Relaxed structures: RhPtCuAl

In RhPtCuAl, one Cu atom in 8 was replaced by Mn, Ni or Ag. All runs used one cell of 32 atoms, in which the atoms and the lattice relaxed.

RhPtCuAl (F-43m), relaxed in r2SCAN:
{"group": "F-43m", "cell": {"a": 5.969}, "sites": [["Al", "4c", 0.25, 0.25, 0.25], ["Cu", "4d", 0.25, 0.25, 0.75], ["Pt", "4b", 0, 0, 0.5], ["Rh", "4a", 0, 0, 0]]}

RhPtCuAl (F-43m), relaxed in PBEsol:
{"group": "F-43m", "cell": {"a": 5.951}, "sites": [["Al", "4c", 0.25, 0.25, 0.25], ["Cu", "4d", 0.25, 0.25, 0.75], ["Pt", "4b", 0, 0, 0.5], ["Rh", "4a", 0, 0, 0]]}

RhPtCuAl (F-43m), relaxed in HSE06:
{"group": "F-43m", "cell": {"a": 5.968}, "sites": [["Al", "4c", 0.25, 0.25, 0.25], ["Cu", "4d", 0.25, 0.25, 0.75], ["Pt", "4b", 0, 0, 0.5], ["Rh", "4a", 0, 0, 0]]}

RhPtCuAl (F-43m), relaxed in HSE12s:
{"group": "F-43m", "cell": {"a": 5.955}, "sites": [["Al", "4c", 0.25, 0.25, 0.25], ["Cu", "4d", 0.25, 0.25, 0.75], ["Pt", "4b", 0, 0, 0.5], ["Rh", "4a", 0, 0, 0]]}

Mn substituting for Cu in RhPtCuAl (F-43m), 1 in 8, spin-polarized, relaxed in r2SCAN:
{"group": "F-43m", "cell": {"a": 11.966}, "sites": [["Al", "4a", 0, 0, 0], ["Al", "4b", 0, 0, 0.5], ["Al", "24g", 0.0014, 0.25, 0.25], ["Cu", "4c", 0.25, 0.25, 0.25], ["Cu", "24f", 0, 0, 0.2501], ["Mn", "4d", 0.25, 0.25, 0.75], ["Pt", "16e", 0.1243, 0.1243, 0.8757], ["Pt", "16e", 0.1248, 0.1248, 0.3752], ["Rh", "16e", 0.1247, 0.1247, 0.6247], ["Rh", "16e", 0.1247, 0.1247, 0.1247]]}

Mn substituting for Cu in RhPtCuAl (F-43m), 1 in 8, spin-polarized, relaxed in PBEsol:
{"group": "F-43m", "cell": {"a": 11.923}, "sites": [["Al", "4a", 0, 0, 0], ["Al", "4b", 0, 0, 0.5], ["Al", "24g", 0.0015, 0.25, 0.25], ["Cu", "4c", 0.25, 0.25, 0.25], ["Cu", "24f", 0, 0, 0.2502], ["Mn", "4d", 0.25, 0.25, 0.75], ["Pt", "16e", 0.1246, 0.1246, 0.3754], ["Pt", "16e", 0.1247, 0.1247, 0.8753], ["Rh", "16e", 0.1246, 0.1246, 0.1246], ["Rh", "16e", 0.1255, 0.1255, 0.6255]]}

Ni substituting for Cu in RhPtCuAl (F-43m), 1 in 8, spin-polarized, relaxed in r2SCAN:
{"group": "F-43m", "cell": {"a": 11.937}, "sites": [["Al", "4a", 0, 0, 0], ["Al", "4b", 0, 0, 0.5], ["Al", "24g", 0.0006, 0.25, 0.25], ["Cu", "4c", 0.25, 0.25, 0.25], ["Cu", "24f", 0, 0, 0.2501], ["Ni", "4d", 0.25, 0.25, 0.75], ["Pt", "16e", 0.1246, 0.1246, 0.3754], ["Pt", "16e", 0.1257, 0.1257, 0.8743], ["Rh", "16e", 0.1247, 0.1247, 0.1247], ["Rh", "16e", 0.1262, 0.1262, 0.6262]]}

Ni substituting for Cu in RhPtCuAl (F-43m), 1 in 8, spin-polarized, relaxed in PBEsol:
{"group": "F-43m", "cell": {"a": 11.898}, "sites": [["Al", "4a", 0, 0, 0], ["Al", "4b", 0, 0, 0.5], ["Al", "24g", 0.0002, 0.25, 0.25], ["Cu", "4c", 0.25, 0.25, 0.25], ["Cu", "24f", 0, 0, 0.2501], ["Ni", "4d", 0.25, 0.25, 0.75], ["Pt", "16e", 0.1247, 0.1247, 0.3753], ["Pt", "16e", 0.1256, 0.1256, 0.8744], ["Rh", "16e", 0.1248, 0.1248, 0.1248], ["Rh", "16e", 0.1261, 0.1261, 0.6261]]}

Ag substituting for Cu in RhPtCuAl (F-43m), 1 in 8, relaxed in r2SCAN:
{"group": "F-43m", "cell": {"a": 11.997}, "sites": [["Ag", "4d", 0.25, 0.25, 0.75], ["Al", "4a", 0, 0, 0], ["Al", "4b", 0, 0, 0.5], ["Al", "24g", 0.0001, 0.25, 0.25], ["Cu", "4c", 0.25, 0.25, 0.25], ["Cu", "24f", 0, 0, 0.2503], ["Pt", "16e", 0.1213, 0.1213, 0.8787], ["Pt", "16e", 0.1257, 0.1257, 0.3743], ["Rh", "16e", 0.1215, 0.1215, 0.6215], ["Rh", "16e", 0.1258, 0.1258, 0.1258]]}

Ag substituting for Cu in RhPtCuAl (F-43m), 1 in 8, relaxed in PBEsol:
{"group": "F-43m", "cell": {"a": 11.958}, "sites": [["Ag", "4d", 0.25, 0.25, 0.75], ["Al", "4a", 0, 0, 0], ["Al", "4b", 0, 0, 0.5], ["Al", "24g", 0.0002, 0.25, 0.75], ["Cu", "4c", 0.25, 0.25, 0.25], ["Cu", "24f", 0, 0, 0.2503], ["Pt", "16e", 0.1214, 0.1214, 0.8786], ["Pt", "16e", 0.1257, 0.1257, 0.3743], ["Rh", "16e", 0.1216, 0.1216, 0.6216], ["Rh", "16e", 0.1258, 0.1258, 0.1258]]}

Ag substituting for Cu in RhPtCuAl (F-43m), 1 in 8, relaxed in HSE06:
{"group": "F-43m", "cell": {"a": 11.991}, "sites": [["Ag", "4d", 0.25, 0.25, 0.75], ["Al", "4a", 0, 0, 0], ["Al", "4b", 0, 0, 0.5], ["Al", "24g", 0.0004, 0.25, 0.25], ["Cu", "4c", 0.25, 0.25, 0.25], ["Cu", "24f", 0, 0, 0.2502], ["Pt", "16e", 0.1215, 0.1215, 0.8785], ["Pt", "16e", 0.1256, 0.1256, 0.3744], ["Rh", "16e", 0.1218, 0.1218, 0.6218], ["Rh", "16e", 0.1257, 0.1257, 0.1257]]}

Ag substituting for Cu in RhPtCuAl (F-43m), 1 in 8, relaxed in HSE12s:
{"group": "F-43m", "cell": {"a": 11.967}, "sites": [["Ag", "4d", 0.25, 0.25, 0.75], ["Al", "4a", 0, 0, 0], ["Al", "4b", 0, 0, 0.5], ["Al", "24g", 0.0005, 0.25, 0.25], ["Cu", "4c", 0.25, 0.25, 0.25], ["Cu", "24f", 0, 0, 0.2502], ["Pt", "16e", 0.1216, 0.1216, 0.8784], ["Pt", "16e", 0.1256, 0.1256, 0.3744], ["Rh", "16e", 0.1218, 0.1218, 0.6218], ["Rh", "16e", 0.1257, 0.1257, 0.1257]]}
